Relaxed structures: TaNbCN

A uniaxial stress strained TaNbCN along [0001]. Positive strain is tensile. The atoms and the rest of the lattice relaxed, so that the only stress is the imposed one.

TaNbCN (P3m1), -2.4% uniaxial strain along [0001], relaxed in r2SCAN (VASP):
{"group": "P3m1", "cell": {"a": 3.011, "c": 5.594}, "sites": [["C", "1b", "1/3", "2/3", 0.5013], ["N", "1b", "1/3", "2/3", 0.9985], ["Nb", "1c", "2/3", "1/3", 0.2529], ["Ta", "1c", "2/3", "1/3", 0.7473]]}

TaNbCN (P3m1), -2.4% uniaxial strain along [0001], relaxed in PBEsol (GPAW):
{"group": "P3m1", "cell": {"a": 2.988, "c": 5.564}, "sites": [["C", "1b", "1/3", "2/3", 0.5003], ["N", "1b", "1/3", "2/3", 0.9996], ["Nb", "1c", "2/3", "1/3", 0.2519], ["Ta", "1c", "2/3", "1/3", 0.7482]]}

TaNbCN (P3m1), -1.2% uniaxial strain along [0001], relaxed in r2SCAN (VASP):
{"group": "P3m1", "cell": {"a": 3.005, "c": 5.662}, "sites": [["C", "1b", "1/3", "2/3", 0.5013], ["N", "1b", "1/3", "2/3", 0.9984], ["Nb", "1c", "2/3", "1/3", 0.2531], ["Ta", "1c", "2/3", "1/3", 0.7472]]}

TaNbCN (P3m1), -1.2% uniaxial strain along [0001], relaxed in PBEsol (GPAW):
{"group": "P3m1", "cell": {"a": 2.982, "c": 5.632}, "sites": [["C", "1b", "1/3", "2/3", 0.5004], ["N", "1b", "1/3", "2/3", 0.9995], ["Nb", "1c", "2/3", "1/3", 0.2521], ["Ta", "1c", "2/3", "1/3", 0.7481]]}

TaNbCN (P3m1), +1.2% uniaxial strain along [0001], relaxed in r2SCAN (VASP):
{"group": "P3m1", "cell": {"a": 2.994, "c": 5.8}, "sites": [["C", "1b", "1/3", "2/3", 0.5014], ["N", "1b", "1/3", "2/3", 0.9981], ["Nb", "1c", "2/3", "1/3", 0.2535], ["Ta", "1c", "2/3", "1/3", 0.747]]}

TaNbCN (P3m1), +1.2% uniaxial strain along [0001], relaxed in PBEsol (GPAW):
{"group": "P3m1", "cell": {"a": 2.97, "c": 5.769}, "sites": [["C", "1b", "1/3", "2/3", 0.5004], ["N", "1b", "1/3", "2/3", 0.9992], ["Nb", "1c", "2/3", "1/3", 0.2525], ["Ta", "1c", "2/3", "1/3", 0.7479]]}

TaNbCN (P3m1), +2.4% uniaxial strain along [0001], relaxed in r2SCAN (VASP):
{"group": "P3m1", "cell": {"a": 2.989, "c": 5.869}, "sites": [["C", "1b", "1/3", "2/3", 0.5015], ["N", "1b", "1/3", "2/3", 0.9979], ["Nb", "1c", "2/3", "1/3", 0.2537], ["Ta", "1c", "2/3", "1/3", 0.747]]}

TaNbCN (P3m1), +2.4% uniaxial strain along [0001], relaxed in PBEsol (GPAW):
{"group": "P3m1", "cell": {"a": 2.965, "c": 5.837}, "sites": [["C", "1b", "1/3", "2/3", 0.5004], ["N", "1b", "1/3", "2/3", 0.9991], ["Nb", "1c", "2/3", "1/3", 0.2526], ["Ta", "1c", "2/3", "1/3", 0.7479]]}

TaNbCN (P3m1), +2.4% uniaxial strain along [0001], other dimensions held, relaxed in r2SCAN (VASP):
{"group": "P3m1", "cell": {"a": 2.999, "c": 5.869}, "sites": [["C", "1b", "1/3", "2/3", 0.5016], ["N", "1b", "1/3", "2/3", 0.9978], ["Nb", "1c", "2/3", "1/3", 0.2538], ["Ta", "1c", "2/3", "1/3", 0.7469]]}

TaNbCN (P3m1), +2.4% uniaxial strain along [0001], other dimensions held, relaxed in PBEsol (GPAW):
{"group": "P3m1", "cell": {"a": 2.976, "c": 5.837}, "sites": [["C", "1b", "1/3", "2/3", 0.5005], ["N", "1b", "1/3", "2/3", 0.999], ["Nb", "1c", "2/3", "1/3", 0.2527], ["Ta", "1c", "2/3", "1/3", 0.7478]]}
